Relaxed structures: PbTiO3

The amount of Ag in PbTiO3 was varied, by putting it in place of one Pb atom in cells of 30 and 20 atoms. In each cell the atoms and the lattice relaxed.

Ag substituting for Pb in PbTiO3 (P4mm), 16.7% Ag, relaxed in PBE (VASP):
30
Lattice="-4.7891 3.8028 3.8085 -4.7891 3.8028 -3.8085 -4.7932 -7.6109 3.8085" pbc="T T T"
Ti -6.743 1.922 -1.911
O -4.99 1.946 -1.947
O -7.13 -1.869 0
Pb -8.841 -0.063 0
Pb -4.113 0.012 0
O -7.237 1.91 0
O -2.521 1.884 0
Pb -8.864 3.873 0
O -9.725 -1.977 1.824
O -9.742 1.916 1.837
O -2.483 -3.8 1.89
Ti -11.48 -1.907 1.904
Ti -6.708 -1.931 1.897
O -7.272 0.003 1.918
O -2.526 0.007 1.898
Ti -11.497 1.872 1.911
Ti -6.743 1.922 1.911
O -4.99 1.946 1.947
O -7.315 3.81 1.91
O -7.153 -3.819 1.951
O -4.953 -1.887 1.972
Pb -8.839 -3.813 3.808
O -11.912 -1.943 3.808
O -7.31 -1.893 3.808
Ag -13.645 -0.01 3.808
Pb -8.862 -0.007 3.808
O -7.32 1.906 3.808
O -7.153 -3.819 5.666
Ti -11.48 -1.907 5.713
O -9.725 -1.977 5.793

Ag substituting for Pb in PbTiO3 (P4mm), 25% Ag, spin-polarized, relaxed in PBE (VASP) (doubtful):
{"group": "I4mm", "cell": {"a": 7.578, "c": 9.596}, "sites": [["Ag", "2a", 0, 0, 0.9227], ["O", "8c", 0.2372, 0.2372, 0.0174], ["O", "8d", 0, 0.2482, 0.2673], ["O", "8d", 0, 0.2561, 0.7438], ["Pb", "2a", 0, 0, 0.4319], ["Pb", "4b", 0, 0.5, 0.4252], ["Ti", "8c", 0.2495, 0.2495, 0.2002]]}
